Magnetic moments of PbCrBO4 (Pnma)

The starting structure is Materials Project mp-21100.

VASP relaxed the atoms and the lattice in PBE+U, with PBE PAW potentials (B, O, Cr_pv, Pb_d), a 520 eV cutoff, Gaussian smearing of 0.05 eV, U = 3.7 eV on Cr d and 3×4×3 k-points along the computed cell's own vectors. r2SCAN was run once at that geometry, with no U, from the same starting spins. Its potential for Cr has the 3p shell in the core. The spins are collinear and spin–orbit coupling is left out, so no moment has an orbital part. An atom's moment is the part within a sphere round it, so the atoms' moments needn't add up to the cell's. In a test, such moments on V to Ni lay typically 0.2 to 0.4 μB from measured ordered moments. In a test, a search of spin orders like the one below ended with antiparallel spins for three in four known antiferromagnets, and with parallel ones for seven in eight ferromagnets.

Computing times, on virtual CPUs of a shared Intel Xeon server
Method | k-points | Work | Runs | Total CPU time
PBE+U (VASP) | 3×4×3 | 1 cell of 28 atoms, relaxed | 6 | 2.8 h
r2SCAN (VASP) | 3×4×3 | 1 cell of 28 atoms, fixed geometry | 1 | 55 min
A total includes any relaxation, mostly from another method's geometry, and further runs for band edges, spin states, other properties or references, whose cells and meshes can differ.

The PBE+U formation energy is against the pure elements, each relaxed by the same method but with no U on Cr. It includes the fitted corrections of Wang et al. (2021) that the Materials Project uses: −0.687 eV for each O and −1.999 eV for each Cr. In a test on known compounds, such values lay typically 0.05 eV per atom from measured enthalpies, and over 0.18 in one case of ten. It doesn't show whether the crystal is stable against other compounds.

Property | Method and value
Net spin moment of the 28-atom cell | PBE+U gives 0.00 μB, r2SCAN gives 0.00 μB
Formation energy | PBE+U gives −2.344 eV/atom
Volume | PBE+U gives 12.87 Å³ per atom

In PBE+U the state given has antiparallel spins that cancel, and a gap at the computed k-points. Its spins started with sizes of 4 μB on Cr. The crystal was first relaxed from a start with parallel spins, and two other patterns of signs were then tried at that geometry. The lower lay 2 meV per atom of Cr below the first state, so it was relaxed in its turn and is the one given. The first had parallel spins, with a net moment of 12.00 μB for this cell. So small a difference leaves the true order open. The relaxation kept the symmetry of the atoms and their starting spins. Any distortions of under 0.02 Å were then averaged out.

The crystal is orthorhombic (Pnma). Its 28-atom cell in extended XYZ format, in Å:
28
Lattice="7.2735 0 0 0 6.0892 0 0 0 8.1336" pbc="T T T"
B 5.651 1.522 2.167
B 2.014 1.522 1.9
B 5.259 4.567 6.234
B 1.622 4.567 5.966
O 2.412 0.32 2.469
O 4.861 3.365 5.665
O 6.049 2.725 1.598
O 1.224 5.769 6.536
O 1.228 1.522 0.747
O 2.409 4.567 4.814
O 6.045 4.567 7.387
O 4.865 1.522 3.32
O 6.551 1.522 7.118
O 0.723 4.567 1.015
O 2.914 1.522 5.082
O 4.359 4.567 3.051
O 6.049 0.32 1.598
O 1.224 3.365 6.536
O 2.412 2.725 2.469
O 4.861 5.769 5.665
Cr 3.637 0 4.067
Cr 3.637 3.045 4.067
Cr 0 3.045 0
Cr 0 0 0
Pb 4.212 1.522 7.04
Pb 3.062 4.567 1.093
Pb 0.575 1.522 5.16
Pb 6.698 4.567 2.974

Spin moments in μB, in the same order of atoms:
PBE+U: 0.00 0.00 0.00 0.00 −0.01 −0.01 0.01 0.01 0.03 −0.03 0.03 −0.03 0.02 0.02 −0.02 −0.02 0.01 0.01 −0.01 −0.01 2.94 2.94 −2.94 −2.94 0.00 0.00 0.00 0.00
r2SCAN: 0.00 0.00 0.00 0.00 −0.01 −0.01 0.01 0.01 0.02 −0.02 0.02 −0.02 −0.01 −0.01 0.01 0.01 0.01 0.01 −0.01 −0.01 2.89 2.89 −2.89 −2.89 0.00 0.00 0.00 0.00

The measured lattice constant b is 5.9398 Å (Park, 2002; one of 2 reports), while PBE+U gives 6.089 Å. The measured lattice constant a is 6.9501 Å (Park et al., 2003; one of 2 reports), while PBE+U gives 7.274 Å. The measured lattice constant c is 8.1149 Å (Park, 2002; one of 2 reports), while PBE+U gives 8.134 Å.